Relaxed structures: RbMnSe2

Films of RbMnSe2 with (100) faces were cut to different thicknesses. Each has the bulk's composition, and bare surfaces. The in-plane lattice was held at the bulk's, and all atoms relaxed.

The (100) surface of RbMnSe2 (I-4m2), 3.9 Å film, spin-polarized, relaxed in PBEsol:
8
Lattice="13.86 0 0 0 3.936 0 0 0 14.9682" pbc="T T F"
Se 2.427 1.968 5.124
Mn 3.468 0 5.847
Rb 0.127 0 7.025
Se 11.303 1.968 7.093
Se 4.373 0 7.876
Rb 7.057 1.968 7.943
Mn 10.398 1.968 9.121
Se 9.357 0 9.844

The (100) surface of RbMnSe2 (I-4m2), 3.9 Å film, spin-polarized, relaxed in r2SCAN:
8
Lattice="14.4147 0 0 0 3.9716 0 0 0 14.9682" pbc="T T F"
Se 2.548 1.986 5.111
Mn 3.601 0 5.913
Rb 0.071 0 6.765
Se 11.799 1.986 7.017
Se 4.591 0 7.951
Rb 7.278 1.986 8.203
Mn 10.808 1.986 9.055
Se 9.756 0 9.857

The (100) surface of RbMnSe2 (I-4m2), 5.9 Å film, spin-polarized, relaxed in PBEsol:
12
Lattice="13.86 0 0 0 3.936 0 0 0 16.9365" pbc="T T F"
Se 2.315 1.968 6.155
Rb 7.072 1.968 6.414
Se 11.42 1.968 6.646
Mn 3.404 0 6.929
Se 5.297 0 8.468
Se 8.951 0 8.468
Rb 13.722 0 8.468
Mn 10.236 1.968 8.468
Mn 3.404 0 10.007
Se 11.42 1.968 10.291
Rb 7.072 1.968 10.522
Se 2.315 1.968 10.782

The (100) surface of RbMnSe2 (I-4m2), 5.9 Å film, spin-polarized, relaxed in r2SCAN:
12
Lattice="14.4147 0 0 0 3.9716 0 0 0 16.9365" pbc="T T F"
Se 2.398 1.986 6.127
Rb 7.349 1.986 6.435
Se 11.936 1.986 6.644
Mn 3.53 0 6.882
Se 5.438 0 8.468
Se 9.249 0 8.468
Rb 14.314 0 8.468
Mn 10.665 1.986 8.468
Mn 3.53 0 10.054
Se 11.936 1.986 10.292
Rb 7.349 1.986 10.502
Se 2.398 1.986 10.809

The (100) surface of RbMnSe2 (I-4m2), 7.9 Å film, spin-polarized, relaxed in PBEsol:
16
Lattice="13.86 0 0 0 3.936 0 0 0 18.9047" pbc="T T F"
Se 3.595 1.968 5.859
Se 10.377 1.968 6.631
Rb 7.019 1.968 6.707
Mn 3.501 0 7.28
Rb 13.128 0 7.376
Se 5.396 0 8.841
Se 2.221 1.968 8.879
Mn 10.203 1.968 8.89
Mn 3.273 0 10.015
Se 9.151 0 10.025
Se 12.326 1.968 10.064
Rb 6.198 1.968 11.528
Mn 10.431 1.968 11.624
Rb 0.089 0 12.198
Se 3.447 0 12.273
Se 10.526 0 13.046

The (100) surface of RbMnSe2 (I-4m2), 7.9 Å film, spin-polarized, relaxed in r2SCAN:
16
Lattice="14.4147 0 0 0 3.9716 0 0 0 18.9047" pbc="T T F"
Se 3.934 1.986 5.464
Rb 7.337 1.986 6.515
Se 10.705 1.986 6.834
Mn 3.703 0 6.917
Rb 13.551 0 7.563
Se 2.289 1.986 8.413
Se 5.575 0 8.588
Mn 10.565 1.986 9.169
Mn 3.357 0 9.736
Se 12.782 1.986 10.316
Se 9.497 0 10.492
Rb 6.344 1.986 11.342
Mn 10.91 1.986 11.987
Se 3.498 0 12.071
Rb 0.129 0 12.39
Se 11.142 0 13.441
